Relaxed structures: MgHgZnS3

Films of MgHgZnS3 with (11-20) faces were cut to different thicknesses. Each has the bulk's composition, and bare surfaces. Indices refer to the conventional cell of the ordered crystal (P3m1). The in-plane lattice was held at the bulk's, and all atoms relaxed.

The (11-20) surface of MgHgZnS3 (P3m1), 4.0 Å film, relaxed in PBEsol (GPAW):
12
Lattice="9.8285 0 0 0 6.8771 0 0 0 14.9855" pbc="T T F"
S 2.346 3.053 6.263
S 4.99 6.4 6.251
S 8.896 1.242 6.781
Zn 0.31 3.144 7.034
Hg 6.91 5.476 7.182
Mg 3.577 1.316 7.519
Mg 3.577 4.754 7.467
Hg 6.91 2.038 7.804
Zn 0.31 6.582 7.952
S 8.896 4.681 8.205
S 4.99 2.962 8.735
S 2.346 6.492 8.722

The (11-20) surface of MgHgZnS3 (P3m1), 6.0 Å film, relaxed in PBEsol (GPAW):
18
Lattice="9.8285 0 0 0 6.8771 0 0 0 16.971" pbc="T T F"
S 5.629 5.691 6.197
S 2.31 3.472 6.415
S 9.209 1.258 6.507
Mg 3.298 5.605 6.748
Hg 6.816 0.876 6.781
Zn 0.157 3.326 7.028
S 2.341 0.095 8.485
Zn 9.818 0.153 8.485
S 5.564 2.33 8.485
Mg 3.115 2.426 8.485
Hg 6.274 4.768 8.485
S 8.966 4.789 8.485
Zn 0.157 3.326 9.943
Hg 6.816 0.876 10.19
Mg 3.298 5.605 10.223
S 9.209 1.258 10.464
S 2.31 3.472 10.556
S 5.629 5.691 10.774

The (11-20) surface of MgHgZnS3 (P3m1), 7.9 Å film, relaxed in PBEsol (GPAW):
24
Lattice="9.8285 0 0 0 6.8771 0 0 0 18.9564" pbc="T T F"
S 5.598 5.798 6.082
S 2.326 3.447 6.37
S 9.185 1.23 6.556
Hg 6.781 0.912 6.939
Mg 3.343 5.538 6.882
Zn 0.221 3.254 7.117
Hg 6.499 4.667 8.123
Mg 3.155 2.334 8.344
Zn 9.815 0.09 8.457
S 9.046 4.714 8.55
S 2.33 0.042 8.571
S 5.586 2.36 8.598
S 9.046 1.275 10.407
S 2.33 3.48 10.386
S 5.586 5.799 10.358
Zn 9.815 3.529 10.5
Mg 3.155 5.773 10.613
Hg 6.499 1.228 10.834
Zn 0.221 6.693 11.839
Hg 6.781 4.351 12.017
Mg 3.343 2.099 12.075
S 9.185 4.669 12.4
S 2.326 0.009 12.587
S 5.598 2.359 12.874
